Computed properties of ZrSn2S2Te2Se2 (C2/m)

ZrSn2S2Te2Se2 was derived from TiSn2S2Se4 (C2/m; itself made from SnSe2 by substitution) by replacing 50% of the Se by Te in an ordered pattern, then replacing Ti by Zr.

VASP relaxed the cell in rev-vdW-DF2, with PBE PAW potentials (S, Se, Zr_sv, Sn_d, Te), a 500 eV cutoff, Gaussian smearing of 0.1 eV.

Computing times, on virtual CPUs of a shared AMD EPYC server
Method | k-points | One run
rev-vdW-DF2 (VASP) | 8×8×4 | 2.7 min on 8 CPUs
r2SCAN+D3(BJ) (VASP) | 8×8×4 | 7.7 min on 4 CPUs
HSE06+D3(BJ) (VASP) | 5×5×2 | 27 min on 16 CPUs
One run is the wall time to compute the 9-atom cell from scratch, at fixed geometry with those k-points, plus any analysis of its bands, orbitals and charges, which differs between methods.

The formation energy's elemental references include the S8 molecule. The density of states is a broadened average over interpolated bands, and can be 20% or more from the value at the Fermi level itself.

The crystal is monoclinic (C2/m). Its primitive cell in JSON:
{"lattice_angstrom": [[-3.7676, 0.0, 0.0], [1.8838, 1.8439, -6.7717], [0.0, -9.8435, 0.2528]], "species": ["S", "S", "Zr", "Te", "Te", "Se", "Se", "Sn", "Sn"], "fractional": [[0.8003, 0.6006, 0.3779], [0.1997, 0.3994, 0.6221], [0.5, 0.0, 0.0], [0.4998, 0.9997, 0.2988], [0.5002, 0.0003, 0.7012], [0.8564, 0.7128, 0.9502], [0.1436, 0.2872, 0.0498], [0.1682, 0.3364, 0.3405], [0.8318, 0.6636, 0.6595]]}

Method | Formation energy (eV/atom) | Volume per atom (Å³) | Density of states at E_F (states/eV per atom)
rev-vdW-DF2 | −0.569 | 27.71 | 0.29

It has no band gap in rev-vdW-DF2.